Sc2ZrNbAg4 (Pmm2)

Sc2ZrNbAg4 was modelled from ScNbAg2 (Pmm2; itself made from NbRh by substitution) by making a 1 + 1 superlattice of Nb and Ta (001) planes (on the ordered crystal's own axes), then replacing Ta by Zr.

How was it computed?
Structure relaxed by PBEsol in the program VASP. Relaxed separately: the machine-learned potential PET-OMat-S and r2SCAN (VASP).

Computing times, on virtual CPUs of a shared server
Method | k-points | One run
PBEsol (VASP) | 12×8×4 | 1.9 min on 4 CPUs
r2SCAN (VASP) | 12×8×4 | 1.9 min on 16 CPUs
PET-OMat-S | n/a | under 1 s on 1 CPU
One run is the wall time to compute the 8-atom cell from scratch, at fixed geometry with those k-points, plus any analysis of its bands, orbitals and charges, which differs between methods.

The density of states is a broadened average over interpolated bands, and can be 20% or more from the value at the Fermi level itself.

What does the calculation predict?
Formation energy (eV/atom): PBEsol gives −0.025, PET-OMat-S gives −0.006
Volume per atom (Å³): PBEsol gives 18.42, PET-OMat-S gives 19.45, r2SCAN gives 19.09
Bulk modulus (GPa): PET-OMat-S gives 92
Density of states at E_F (states/eV per atom): PBEsol gives 1.01, r2SCAN gives 0.96

It has no band gap in PBEsol, and the states at the Fermi level are mainly Sc d and Nb d.

What is known of its stability?
At 0 K, PET-OMat-S finds no imaginary vibration in a supercell of 64 atoms.

Where are the atoms?
The crystal is orthorhombic (Pmm2). Its primitive cell in JSON:
{"lattice_angstrom": [[2.9949, 0.0, 0.0], [0.0, 4.7858, 0.0], [0.0, 0.0, 10.2798]], "species": ["Sc", "Sc", "Zr", "Nb", "Ag", "Ag", "Ag", "Ag"], "fractional": [[0.0, 0.0, 0.4067], [0.0, 0.0, 0.8951], [0.0, 0.5, 0.0992], [0.0, 0.5, 0.5958], [0.5, 0.5, 0.3444], [0.5, 0.5, 0.8351], [0.5, 0.0, 0.165], [0.5, 0.0, 0.6587]]}